Computed properties of ScAl4Sb5 (I-4)

ScAl4Sb5 was built from GaAl4As5 (I-4; itself made from AlAs by substitution) by replacing Ga by Sc, then replacing As by Sb.

How was it computed?
HSE06: hybrid DFT (our DFT code), gave the structure
r2SCAN: meta-GGA DFT (our DFT code), relaxed for itself
r2SCAN+SOC: meta-GGA DFT (our DFT code), relaxed for itself
SevenNet-l3i5: machine-learned potential, relaxed for itself

Computing times, on virtual CPUs of a shared AMD EPYC server
Method | k-points | One run
HSE06 (our DFT code) | 6×6×6 | 58 s on 8 CPUs
r2SCAN (our DFT code) | 6×6×6 | 1.8 min on 1 CPU
HLE17 (VASP) | 6×6×6 | not given
r2SCAN+SOC (our DFT code) | 6×6×6 | 2.1 min on 2 CPUs
B1WC (VASP) | 3×3×3 | not given
SevenNet-l3i5 | n/a | under 1 s on 1 CPU
One run is the wall time to compute the 10-atom cell from scratch, at fixed geometry with those k-points, plus any analysis of its bands, orbitals and charges, which differs between methods. Semilocal runs correct the energies, forces and stresses of B1WC (VASP) for a coarse k-mesh, and a single run's time leaves them out.

Where are the atoms?
The crystal is tetragonal (I-4). Its primitive cell in extended XYZ format, in Å:
10
Lattice="-4.9408 4.9408 3.1414 4.9408 -4.9408 3.1414 4.9408 4.9408 -3.1414" pbc="T T T"
Al 3.947 3.007 1.58
Al 3.007 5.934 -1.58
Al 1.933 -0.993 1.561
Al 0.993 1.933 4.721
Sc 0 4.941 1.571
Sb 0 0 3.141
Sb 3.904 -2.055 3.037
Sb 2.886 1.036 0.105
Sb 2.055 3.904 3.246
Sb 1.036 6.995 -0.105

Sc has 4 Sb at 2.85 Å; Al has 4 Sb at 2.67 to 2.69 Å.

What does the calculation predict?
Property | HSE06 | r2SCAN | r2SCAN+SOC | SevenNet-l3i5
Band gap (eV) | 1.87 | 1.47 | 1.31 | n/a
Formation energy (eV/atom) | −0.326 | −0.314 | −0.313 | −0.195
Volume per atom (Å³) | 30.67 | 30.77 | 30.76 | 31.38
Bulk modulus (GPa) | n/a | n/a | n/a | 43
Harmonic-mean hole mass (m_e) | n/a | 0.46 | 0.45 | n/a
Shear modulus (GPa) | n/a | n/a | n/a | 10

In HSE06 the gap is indirect.

What is known of its stability?
At 0 K, HSE06 finds no imaginary vibration at the zone centre.